Relaxed structures: GaVS4

Hydrostatic pressure was applied to GaVS4. The atoms and the lattice relaxed at each pressure.

GaVS4 (Cmmm), at 3 GPa, relaxed in PBEsol (VASP):
{"group": "Cmmm", "cell": {"a": 7.767, "b": 8.137, "c": 3.357}, "sites": [["Ga", "2a", 0, 0, 0], ["S", "4h", 0.2043, 0, 0.5], ["S", "4i", 0, 0.3068, 0], ["V", "2c", 0, 0.5, 0.5]]}

GaVS4 (Cmmm), at 6 GPa, relaxed in PBEsol (VASP):
{"group": "Cmmm", "cell": {"a": 7.707, "b": 8.028, "c": 3.333}, "sites": [["Ga", "2a", 0, 0, 0], ["S", "4h", 0.205, 0, 0.5], ["S", "4i", 0, 0.3049, 0], ["V", "2c", 0, 0.5, 0.5]]}

GaVS4 (Cmmm), at 12 GPa, relaxed in PBEsol (VASP) (doubtful):
{"group": "Cmmm", "cell": {"a": 7.608, "b": 7.868, "c": 3.287}, "sites": [["Ga", "2a", 0, 0, 0], ["S", "4h", 0.2062, 0, 0.5], ["S", "4i", 0, 0.3021, 0], ["V", "2c", 0, 0.5, 0.5]]}
